Trigonal Sc2HfRh2 from first principles

Sc2HfRh2 was derived from Sc2HfIr2 (P-3m1) by replacing Ir by Rh.

How was it computed?
We optimised the atoms and lattice with plane-wave r2SCAN in our DFT code, keeping the symmetry. We then ran PBEsol+SOC (GPAW) on the result. For comparison we relaxed it with the hybrid HSE06 (our DFT code) and PBEsol (our DFT code).

Computing times, on virtual CPUs of a shared AMD EPYC server
Method | k-points | One run
r2SCAN (our DFT code) | 10×10×7 | 42 s on 1 CPU
r2SCAN (VASP) | 10×10×7 | not given
PBEsol (our DFT code) | 10×10×7 | 24 s on 1 CPU
PBEsol+SOC (GPAW) | 10×10×7 | not given
v2-sregTM (VASP) | 10×10×7 | not given
SCAN (VASP) | 10×10×7 | not given
N12-SX (VASP) | 8×8×6 | not given
HSE06 (our DFT code) | 8×8×6 | 36 s on 4 CPUs
PBEsol+DMFT (w2dynamics) | 12×12×8 | not given
One run is the wall time to compute the 5-atom cell from scratch, at fixed geometry with those k-points, plus any analysis of its bands, orbitals and charges, which differs between methods. N12-SX (VASP) takes its exact exchange from every second k-point along each axis. DMFT's k-points and times are for primitive cells, which can have fewer atoms, and one run covers its bands and all the iterations of its loop.

HSE06 tends to make a metal's bands too wide and its moments too large, so a GGA is often nearer to measurement. The density of states is a broadened average over interpolated bands, and can be 20% or more from the value at the Fermi level itself.

Where are the atoms?
The crystal is trigonal, P-3m1 (No. 164), with a = 4.456 Å, c = 5.719 Å. Its sites are Sc 2d (1/3, 2/3, 0.342); Hf 1a (0, 0, 0); Rh 2d (2/3, 1/3, 0.156).

What is known of its stability?
At 0 K, r2SCAN finds no imaginary vibration at the zone centre.

What does the calculation predict?
Property | Method and value
Formation energy (eV/atom) | r2SCAN gives −0.792, HSE06 gives −0.910, PBEsol gives −0.704
Volume per atom (Å³) | r2SCAN gives 19.67, HSE06 gives 19.69, PBEsol gives 19.23
Bulk modulus (GPa) | HSE06 gives 121, PBEsol gives 123
Density of states at E_F (states/eV per atom) | r2SCAN gives 0.59, HSE06 gives 0.50, PBEsol gives 0.67, PBEsol+SOC gives 0.69
Shear modulus (GPa) | HSE06 gives 44, PBEsol gives 44
Debye temperature from elasticity (K) | HSE06 gives 290, PBEsol gives 290
Highest phonon at Γ (cm⁻¹) | r2SCAN gives 243, HSE06 gives 250, PBEsol gives 241

It has no band gap in r2SCAN. It has none in N12-SX or HSE06 either. Dynamical mean-field theory (PBEsol+DMFT in w2dynamics; U = 4.5 eV and J = 0.67 eV on Rh d) describes the paramagnet at 600 K. Such results depend on U and J. The paramagnet is a Fermi liquid. It has a mass enhancement of 1.0 and no large unscreened d moment.